Relaxed structures: Mg2CdSe3

Films of Mg2CdSe3 with (010) faces were cut to different thicknesses. Each has the bulk's composition, and bare surfaces. Indices refer to the conventional cell of the ordered crystal (Cc). On the cubic axes of the simpler crystal in which Mg and Cd aren't told apart, (010) is of the type {110}. The in-plane lattice was held at the bulk's, and all atoms relaxed.

The (010) surface of Mg2CdSe3 (Cc), 6.3 Å film, relaxed in HSE06:
12
Lattice="7.3715 0.0022 0 -2.4613 6.9413 0 0 0 17.2418" pbc="T T F"
Se 2.421 0.816 6.397
Se 4.94 4.378 6.397
Mg -2.318 6.832 6.849
Cd 2.655 3.322 6.91
Mg 3.526 0.104 8.621
Se 5.976 0.976 8.551
Mg 5.982 3.576 8.621
Se 1.06 4.446 8.691
Cd -2.261 6.792 10.332
Mg 2.598 3.362 10.393
Se 2.485 0.907 10.845
Se 4.876 4.288 10.844

The (010) surface of Mg2CdSe3 (Cc), 6.3 Å film, relaxed in PBEsol:
12
Lattice="7.337 0 0 -2.4519 6.9035 0 0 0 17.2418" pbc="T T F"
Se 2.42 0.814 6.383
Se 4.916 4.341 6.383
Mg -2.308 6.794 6.873
Cd 2.657 3.293 6.955
Mg 3.492 0.115 8.621
Se 5.938 0.976 8.567
Mg 5.934 3.567 8.621
Se 1.043 4.427 8.675
Cd -2.237 6.745 10.287
Mg 2.587 3.342 10.369
Se 2.473 0.889 10.859
Se 4.863 4.266 10.858

The (010) surface of Mg2CdSe3 (Cc), 6.3 Å film, relaxed in r2SCAN:
12
Lattice="7.3611 0.0025 0 -2.4576 6.9323 0 0 0 17.2418" pbc="T T F"
Se 2.418 0.814 6.398
Se 4.935 4.373 6.398
Mg -2.318 6.825 6.839
Cd 2.657 3.315 6.93
Se 5.964 0.978 8.54
Mg 3.521 0.104 8.621
Mg 5.973 3.572 8.621
Se 1.055 4.443 8.702
Cd -2.253 6.779 10.311
Mg 2.591 3.36 10.403
Se 2.483 0.905 10.844
Se 4.87 4.281 10.844

The (010) surface of Mg2CdSe3 (Cc), 12.7 Å film, relaxed in HSE06:
24
Lattice="7.3715 0.0022 0 -2.4613 6.9413 0 0 0 23.5844" pbc="T T F"
Se 2.465 0.79 6.345
Se 4.981 4.344 6.363
Mg -2.221 6.766 6.947
Cd 2.732 3.265 6.986
Mg 3.619 0.028 8.486
Mg 6.078 3.518 8.509
Se 6.037 0.933 8.582
Se 1.126 4.4 8.715
Se 2.429 0.941 10.626
Se 4.845 4.316 10.673
Cd 7.297 0.04 10.774
Mg 2.385 3.52 10.798
Cd 3.611 0.039 12.81
Mg 6.071 3.521 12.786
Se 1.159 4.315 12.911
Se 6.115 0.942 12.958
Se 4.812 4.401 14.869
Se 2.351 0.932 15.003
Mg 7.305 0.029 15.098
Mg 2.392 3.517 15.075
Cd -0.954 3.264 16.598
Mg 1.465 6.767 16.637
Se 6.151 0.791 17.239
Se 1.295 4.343 17.222

The (010) surface of Mg2CdSe3 (Cc), 12.7 Å film, relaxed in PBEsol:
24
Lattice="7.337 0 0 -2.4519 6.9035 0 0 0 23.5844" pbc="T T F"
Se 2.463 0.789 6.353
Se 4.953 4.307 6.361
Mg -2.202 6.72 7.007
Cd 2.738 3.233 7.058
Mg 3.597 0.03 8.5
Mg 6.041 3.5 8.512
Se 6.004 0.929 8.627
Se 1.117 4.373 8.733
Se 2.407 0.932 10.634
Se 4.817 4.305 10.666
Cd 7.261 0.041 10.792
Mg 2.369 3.506 10.815
Cd 3.592 0.041 12.792
Mg 6.038 3.506 12.77
Se 1.149 4.305 12.918
Se 6.076 0.932 12.951
Se 4.785 4.373 14.851
Se 2.336 0.929 14.957
Mg 7.266 0.03 15.085
Mg 2.373 3.5 15.072
Cd -0.93 3.233 16.527
Mg 1.467 6.72 16.577
Se 6.132 0.789 17.231
Se 1.284 4.307 17.224

The (010) surface of Mg2CdSe3 (Cc), 12.7 Å film, relaxed in r2SCAN:
24
Lattice="7.3611 0.0025 0 -2.4576 6.9323 0 0 0 23.5844" pbc="T T F"
Se 2.463 0.787 6.35
Se 4.975 4.338 6.365
Mg -2.22 6.758 6.946
Cd 2.734 3.257 7.009
Mg 3.614 0.028 8.491
Mg 6.069 3.514 8.511
Se 6.027 0.933 8.583
Se 1.121 4.396 8.728
Se 2.426 0.942 10.625
Se 4.837 4.309 10.671
Cd 7.285 0.04 10.776
Mg 2.381 3.518 10.804
Cd 3.605 0.038 12.808
Mg 6.062 3.519 12.781
Se 1.156 4.308 12.914
Se 6.107 0.944 12.959
Se 4.802 4.397 14.857
Se 2.346 0.932 15.001
Mg 7.295 0.029 15.093
Mg 2.389 3.512 15.073
Cd -0.946 3.255 16.576
Mg 1.46 6.76 16.639
Se 6.144 0.789 17.235
Se 1.295 4.337 17.219

The (010) surface of Mg2CdSe3 (Cc), 19.0 Å film, relaxed in HSE06:
36
Lattice="7.3715 0.0022 0 -2.4613 6.9413 0 0 0 29.9269" pbc="T T F"
Se 2.492 0.769 6.33
Se 5.009 4.325 6.352
Mg -2.199 6.75 6.918
Cd 2.756 3.247 6.957
Mg 3.639 0.013 8.479
Mg 6.098 3.504 8.506
Se 6.059 0.918 8.55
Se 1.15 4.383 8.683
Se 2.46 0.92 10.627
Cd 7.328 0.019 10.728
Se 4.873 4.296 10.678
Mg 2.412 3.5 10.756
Cd 3.629 0.027 12.842
Mg 6.09 3.508 12.815
Se 6.127 0.934 12.898
Se 1.169 4.307 12.851
Se 4.837 4.382 14.898
Mg 7.332 0.019 14.977
Se 2.381 0.91 15.029
Mg 2.416 3.489 14.95
Se 1.211 4.403 17.029
Mg 3.635 0.036 17.112
Se 6.086 0.838 17.075
Cd 6.084 3.499 17.085
Mg 7.328 0.031 19.171
Se 2.418 0.824 19.249
Cd 2.411 3.489 19.199
Se 4.915 4.391 19.3
Se 6.066 0.914 21.244
Mg 3.643 0.032 21.421
Mg 6.094 3.485 21.448
Se 1.142 4.387 21.377
Mg 2.718 3.281 23.009
Cd -2.161 6.717 22.97
Se 2.554 0.854 23.575
Se 4.947 4.241 23.597

The (010) surface of Mg2CdSe3 (Cc), 19.0 Å film, relaxed in PBEsol:
36
Lattice="7.337 0 0 -2.4519 6.9035 0 0 0 29.9269" pbc="T T F"
Se 2.494 0.766 6.355
Se 4.985 4.286 6.369
Cd 2.764 3.213 7.043
Mg -2.178 6.704 6.991
Mg 3.617 0.015 8.513
Mg 6.062 3.485 8.531
Se 6.027 0.912 8.607
Se 1.142 4.356 8.714
Se 2.439 0.909 10.657
Se 4.847 4.283 10.695
Cd 7.292 0.019 10.756
Mg 2.397 3.485 10.785
Cd 3.609 0.029 12.847
Mg 6.057 3.493 12.824
Se 6.087 0.924 12.898
Se 1.16 4.297 12.871
Se 4.816 4.352 14.911
Mg 7.297 0.017 14.969
Se 2.374 0.9 15.016
Mg 2.402 3.469 14.958
Se 1.193 4.376 17.029
Mg 3.614 0.041 17.103
Se 6.054 0.845 17.056
Cd 6.052 3.481 17.08
Mg 7.291 0.033 19.142
Se 2.405 0.831 19.232
Cd 2.398 3.471 19.171
Se 4.882 4.361 19.27
Se 6.036 0.904 21.213
Se 1.132 4.364 21.32
Mg 3.62 0.034 21.396
Mg 6.06 3.467 21.414
Mg 2.716 3.252 22.936
Cd -2.13 6.665 22.884
Se 2.542 0.834 23.558
Se 4.936 4.218 23.572

The (010) surface of Mg2CdSe3 (Cc), 19.0 Å film, relaxed in r2SCAN:
36
Lattice="7.3611 0.0025 0 -2.4576 6.9323 0 0 0 29.9269" pbc="T T F"
Se 2.49 0.766 6.337
Se 5.004 4.319 6.36
Mg -2.198 6.743 6.92
Cd 2.758 3.238 6.982
Mg 3.635 0.013 8.486
Mg 6.09 3.499 8.514
Se 6.049 0.918 8.555
Se 1.145 4.379 8.698
Se 2.457 0.921 10.629
Cd 7.317 0.018 10.732
Se 4.866 4.288 10.683
Mg 2.408 3.498 10.765
Cd 3.621 0.027 12.843
Mg 6.081 3.505 12.817
Se 6.118 0.935 12.9
Se 1.167 4.301 12.858
Se 4.829 4.378 14.897
Mg 7.323 0.02 14.974
Se 2.377 0.91 15.03
Mg 2.413 3.484 14.953
Se 1.209 4.4 17.026
Mg 3.629 0.038 17.11
Se 6.077 0.836 17.069
Cd 6.073 3.495 17.084
Mg 7.318 0.033 19.162
Se 2.414 0.821 19.244
Cd 2.407 3.483 19.195
Se 4.909 4.389 19.298
Se 6.055 0.914 21.229
Mg 3.638 0.032 21.413
Mg 6.087 3.48 21.441
Se 1.139 4.383 21.372
Cd -2.151 6.703 22.945
Mg 2.712 3.278 23.007
Se 2.552 0.852 23.567
Se 4.942 4.234 23.59
